Crystal record: TiNb2Fe2Pd (I4mm)

TiNb2Fe2Pd was derived from Ti3Fe2Pd (P4/mmm) by replacing 66.7% of the Ti by Nb in an ordered pattern.

The geometry is from r2SCAN (our DFT code, 500 eV cutoff) under symmetry constraints. Values from the hybrid HSE06 (our DFT code) and PBEsol (our DFT code) follow a separate relaxation.

Computing times, on virtual CPUs of a shared AMD EPYC server
Method | k-points | One run
r2SCAN (our DFT code) | 8×8×8 | 3.1 min on 1 CPU
PBEsol (our DFT code) | 8×8×8 | 2 min on 1 CPU
MS2 (VASP) | 8×8×8 | not given
HSE06 (our DFT code) | 8×8×8 | 97 s on 16 CPUs
HSEsol (our DFT code) | 8×8×8 | 92 s on 16 CPUs
One run is the wall time to compute the 12-atom cell from scratch, at fixed geometry with those k-points, plus any analysis of its bands, orbitals and charges, which differs between methods.

The properties listed below are for a state with no moment on Fe. HSE06 tends to make a metal's bands too wide and its moments too large, so a GGA is often nearer to measurement. The density of states is a broadened average over interpolated bands, and can be 20% or more from the value at the Fermi level itself.

Formation energy (eV/atom): r2SCAN gives −0.083, HSE06 gives 0.096, PBEsol gives −0.264
Volume per atom (Å³): r2SCAN gives 14.36, HSE06 gives 14.25, PBEsol gives 14.06
Bulk modulus (GPa): PBEsol gives 214
Density of states within 0.4 eV of E_F (states/eV per atom): r2SCAN gives 0.78, HSE06 gives 0.49, PBEsol gives 0.92

It has no band gap in r2SCAN, and the states at the Fermi level are mainly Nb d and Fe d. It has none in HSE06 or HSEsol either.

At 0 K, r2SCAN finds no imaginary vibration at the zone centre. Its r2SCAN energy of mixing from Ti3Fe2Pd and Nb3Fe2Pd in the P4/mmm structure is +36 meV/atom.

The crystal is tetragonal (I4mm). Its primitive cell in POSCAR format:
TiNb2Fe2Pd
1.0
-2.8823 2.8823 0
-2.8823 -2.8823 0
2.8823 0 10.3711
Nb Ti Fe Pd
4 2 4 2
Direct
0.0014 0.0014 0.0028
0.6514 0.6514 0.3028
0.3459 0.3459 0.6918
0.8459 0.8459 0.6918
0.4999 0.4999 0.9997
0.153 0.153 0.3059
0.0739 0.5739 0.1479
0.5739 0.0739 0.1479
0.4306 0.9306 0.8612
0.9306 0.4306 0.8612
0.2468 0.7468 0.4935
0.7468 0.2468 0.4935